Relaxed structures: YNi4Sn

In YNi4Sn, a fraction x of the Sn atoms was replaced by Ge. Every composition used one cell of 12 atoms with 2 of these sites, and the atoms and the lattice relaxed.

YNi4Sn (Cmmm), relaxed in mBEEF (VASP):
{"group": "Cmmm", "cell": {"a": 5.024, "b": 8.776, "c": 4.062}, "sites": [["Ni", "4f", 0.25, 0.25, 0.5], ["Ni", "4i", 0, 0.3149, 0], ["Sn", "2c", 0, 0.5, 0.5], ["Y", "2a", 0, 0, 0]]}

Y2Ni8SnGe (Immm), relaxed in PBEsol (our DFT code):
{"group": "Immm", "cell": {"a": 4.956, "b": 8.05, "c": 8.515}, "sites": [["Ge", "2b", 0, 0.5, 0.5], ["Ni", "8l", 0, 0.2529, 0.324], ["Ni", "8m", 0.2492, 0, 0.2397], ["Sn", "2c", 0, 0, 0.5], ["Y", "4g", 0, 0.2397, 0]]}

Y2Ni8SnGe (Immm), relaxed in mBEEF (VASP):
{"group": "Immm", "cell": {"a": 5.005, "b": 8.064, "c": 8.506}, "sites": [["Ge", "2b", 0, 0.5, 0.5], ["Ni", "8l", 0, 0.2539, 0.3269], ["Ni", "8m", 0.2494, 0, 0.2397], ["Sn", "2c", 0, 0, 0.5], ["Y", "4g", 0, 0.2404, 0]]}

Y2Ni8SnGe (Immm), relaxed in HSEsol (our DFT code):
{"group": "Immm", "cell": {"a": 4.984, "b": 8.064, "c": 8.339}, "sites": [["Ge", "2c", 0, 0, 0.5], ["Ni", "8l", 0, 0.246, 0.3302], ["Ni", "8m", 0.249, 0.5, 0.2395], ["Sn", "2b", 0, 0.5, 0.5], ["Y", "4g", 0, 0.2608, 0]]}

Y2Ni8SnGe (Immm), relaxed in HSE06 (our DFT code):
{"group": "Immm", "cell": {"a": 5.041, "b": 8.151, "c": 8.421}, "sites": [["Ge", "2c", 0, 0, 0.5], ["Ni", "8l", 0, 0.2459, 0.3311], ["Ni", "8m", 0.2489, 0.5, 0.2393], ["Sn", "2b", 0, 0.5, 0.5], ["Y", "4g", 0, 0.2611, 0]]}

YNi4Ge (Cmmm), relaxed in HSEsol (our DFT code):
{"group": "Cmmm", "cell": {"a": 4.987, "b": 8.126, "c": 3.95}, "sites": [["Ge", "2c", 0, 0.5, 0.5], ["Ni", "4f", 0.25, 0.25, 0.5], ["Ni", "4i", 0, 0.3381, 0], ["Y", "2a", 0, 0, 0]]}
